Relaxed structures: Sr2P2O7

In Sr2P2O7, a fraction x of the Sr atoms was replaced by Mg. Every composition used one cell of 11 atoms with 2 of these sites, and the atoms and the lattice relaxed.

Sr2P2O7 (C2/m), relaxed in PBEsol (VASP):
{"group": "C2/m", "cell": {"a": 7.147, "b": 9.602, "c": 4.77, "beta": 99.71}, "sites": [["O", "2c", 0, 0, 0.5], ["O", "4i", 0.1524, 0.5, 0.3005], ["O", "8j", 0.2242, 0.133, 0.2457], ["P", "4i", 0.2096, 0, 0.4181], ["Sr", "4g", 0, 0.3067, 0]]}

Sr2P2O7 (C2/m), relaxed in AM05 (SIESTA):
{"group": "C2/m", "cell": {"a": 7.199, "b": 9.579, "c": 4.751, "beta": 99.49}, "sites": [["O", "2c", 0, 0, 0.5], ["O", "4i", 0.1531, 0.5, 0.2954], ["O", "8j", 0.2265, 0.1343, 0.2466], ["P", "4i", 0.2109, 0, 0.4197], ["Sr", "4g", 0, 0.3048, 0]]}

SrMgP2O7 (C2), relaxed in r2SCAN (VASP):
{"group": "C2", "cell": {"a": 6.786, "b": 8.637, "c": 4.605, "beta": 97.71}, "sites": [["Mg", "2a", 0, 0.3158, 0], ["O", "2b", 0, 0.9283, 0.5], ["O", "4c", 0.1533, 0.5045, 0.295], ["O", "4c", 0.1739, 0.1496, 0.258], ["O", "4c", 0.2265, 0.3701, 0.7788], ["P", "4c", 0.2115, 0.9968, 0.4184], ["Sr", "2a", 0, 0.714, 0]]}

SrMgP2O7 (C2), relaxed in AM05 (SIESTA):
{"group": "C2", "cell": {"a": 6.827, "b": 8.749, "c": 4.596, "beta": 98.33}, "sites": [["Mg", "2a", 0, 0.3182, 0], ["O", "2b", 0, 0.9293, 0.5], ["O", "4c", 0.1492, 0.5036, 0.2882], ["O", "4c", 0.1792, 0.1503, 0.2571], ["O", "4c", 0.2285, 0.3678, 0.7777], ["P", "4c", 0.2131, 0.9973, 0.4191], ["Sr", "2a", 0, 0.7144, 0]]}

Mg2P2O7 (C2/m), relaxed in PBEsol (VASP):
{"group": "C2/m", "cell": {"a": 6.448, "b": 8.302, "c": 4.511, "beta": 103.43}, "sites": [["Mg", "4g", 0, 0.3119, 0], ["O", "2c", 0, 0, 0.5], ["O", "4i", 0.1174, 0.5, 0.2859], ["O", "8j", 0.2275, 0.1532, 0.2195], ["P", "4i", 0.2212, 0, 0.4062]]}
